Crystal record: SbBN2 (Pmmn)

SbBN2 was derived from AlBN2 (Pmmn; itself made from BN by substitution) by replacing Al by Sb.

Method
VASP relaxed the cell in rev-vdW-DF2, with PBE PAW potentials (B, N, Sb), a 520 eV cutoff, Gaussian smearing of 0.1 eV.

Computing times, on virtual CPUs of a shared server
Method | k-points | One run
rev-vdW-DF2 (VASP) | 14×7×8 | 2.9 min on 1 CPU
r2SCAN (VASP) | 14×7×8 | 3.8 min on 2 CPUs
One run is the wall time to compute the 8-atom cell from scratch, at fixed geometry with those k-points, plus any analysis of its bands, orbitals and charges, which differs between methods.

An atom moved by 0.8 Å as the cell relaxed, so its bonds may not be those that it was built with. The cell's proportions changed by 62% as it relaxed. A machine-learned potential finds that this structure, once disturbed, distorts and gains at least 220 meV per atom. The density of states is a broadened average over interpolated bands, and can be 20% or more from the value at the Fermi level itself.

Structure
The crystal is orthorhombic (Pmmn). Its primitive cell in extended XYZ format, in Å:
8
Lattice="2.7123 0 0 0 4.7838 0 0 0 7.2206" pbc="T T T"
B 0 0 4.089
B 1.356 2.392 3.132
N 1.356 0 3.401
N 0 2.392 3.82
N 0 0 5.559
N 1.356 2.392 1.662
Sb 0 2.392 5.909
Sb 1.356 0 1.312

Properties
Property | rev-vdW-DF2
Formation energy (eV/atom) | 0.118
Volume per atom (Å³) | 11.71
Density of states at E_F (states/eV per atom) | 0.25

It has no band gap in rev-vdW-DF2, and the states at the Fermi level are mainly N p.

Stability
In rev-vdW-DF2 it is unstable against its elements.